Crystal record: MoCu2Ir (P3m1)

This crystal was modelled from MoRu2Ir (P3m1; itself made from Ru by substitution) by replacing Ru by Cu.

Structure relaxed by PBE in the program VASP. Relaxed separately: the machine-learned potential SevenNet-0.

Computing times, on virtual CPUs of a shared server
Method | k-points | One run
PBE (VASP) | 17×17×5 | 98 s on 1 CPU
r2SCAN (VASP) | 17×17×5 | 5.7 min on 1 CPU
SevenNet-0 | n/a | under 1 s on 1 CPU
One run is the wall time to compute the 4-atom cell from scratch, at fixed geometry with those k-points, plus any analysis of its bands, orbitals and charges, which differs between methods.

The plasma energy is the unscreened one, from the bands' slopes on the Fermi surface, which was sampled on a fine grid of its own, and not on the k-mesh. It is not the plasmon's energy, which is shifted by transitions between bands. Among metals that have been measured, Drude fits to optical data mostly come within 10% of such values for simple and noble metals. They are up to about 40% lower for transition metals and their compounds, and lower still for strongly correlated ones. The mean over directions is a root mean square. Spin-orbit coupling can matter with Ir: in tests on metals with 5d elements, it lowered the plasma energy by 5% typically and 17% at most. The product ρλ of resistivity and mean free path follows from the Fermi surface alone, which was sampled on a fine grid of its own, and not on the k-mesh. It assumes one mean free path λ for all electrons, and gives neither ρ nor λ by itself. The smaller it is, the less resistivity a thin film's or wire's surfaces add. As a guide to real films it is rough: among metals that have been measured, fits to resistivity against thickness match it for some, and are larger for most, at times tenfold. The mean over directions is a harmonic one, and can be far from the value in any one direction: here the values in the basal plane and along c differ by a factor of up to 1.6. Spin-orbit coupling can matter with Ir: in tests on W and Pt, it raised ρλ by 10 to 25%.

The crystal is trigonal (P3m1). Its primitive cell in extended XYZ format, in Å:
4
Lattice="2.7354 0 0 -1.3677 2.3689 0 0 0 8.6078" pbc="T T T"
Mo 0 1.579 1.091
Cu 0 1.579 5.436
Cu 1.368 0.79 7.458
Ir 1.368 0.79 3.231

Method | Formation energy (eV/atom) | Volume per atom (Å³) | Drude plasma energy (mean over directions), in eV | Resistivity times mean free path, ρλ (mean over directions), in 10⁻¹⁶ Ω m²
PBE | 0.030 | 13.94 | 5.98 | 9.26
SevenNet-0 | 0.004 | 13.72 | n/a | n/a

It has no band gap in PBE, and the states at the Fermi level are mainly Ir d and Mo d.

At 0 K, SevenNet-0 finds no imaginary vibration in a supercell of 64 atoms. In PBE it is unstable against its elements.